Computed properties of WIr7 (Fm-3m)

WIr7 was modelled from WRh7 (Fm-3m) by replacing Rh by Cu, then replacing Cu by Ir.

How was it computed?
The geometry is from r2SCAN (VASP, 500 eV cutoff) under symmetry constraints. Single-point runs followed with the hybrid HSE06 (VASP) and optB88-vdW (VASP). Values from the machine-learned potential PET-OMat-S follow a separate relaxation.

Computing times, on virtual CPUs of a shared Intel Xeon server
Method | k-points | One run
r2SCAN (VASP) | 9×9×9 | not given
r2SCAN (GPAW) | 9×9×9 | 10 min on 8 CPUs
optB88-vdW (VASP) | 9×9×9 | not given
OFR2 (VASP) | 9×9×9 | not given
HSE06 (VASP) | 8×8×8 | not given
PET-OMat-S | n/a | under 1 s on 1 CPU
One run is the wall time to compute the 8-atom cell from scratch, at fixed geometry with those k-points, plus any analysis of its bands, orbitals and charges, which differs between methods. HSE06 (VASP) takes its exact exchange from every second k-point along each axis.

HSE06 tends to make a metal's bands too wide and its moments too large, so a GGA is often nearer to measurement. The density of states is a broadened average over interpolated bands, and can be 20% or more from the value at the Fermi level itself.

Where are the atoms?
The crystal is cubic (Fm-3m). Its primitive cell in POSCAR format:
WIr7
1.0
0 3.8642 3.8642
3.8642 0 3.8642
3.8642 3.8642 0
Ir W
7 1
Direct
0.5 0.5 0.5
0.5 0 0
0.5 0 0.5
0 0.5 0.5
0 0.5 0
0.5 0.5 0
0 0 0.5
0 0 0

What does the calculation predict?
Property | Method and value
Formation energy (eV/atom) | r2SCAN gives −0.142, PET-OMat-S gives −0.136
Volume per atom (Å³) | r2SCAN gives 14.42, PET-OMat-S gives 14.65
Bulk modulus (GPa) | PET-OMat-S gives 345
Density of states at E_F (states/eV per atom) | r2SCAN gives 0.60, HSE06 gives 0.47, optB88-vdW gives 0.67

It has no band gap in r2SCAN, and the states at the Fermi level are mainly Ir d. It has none in HSE06 either. The tight-binding model GFN1-xTB disagrees on the bulk modulus, giving 221 GPa.

What is known of its stability?
At 0 K, PET-OMat-S finds no imaginary vibration in a supercell of 64 atoms.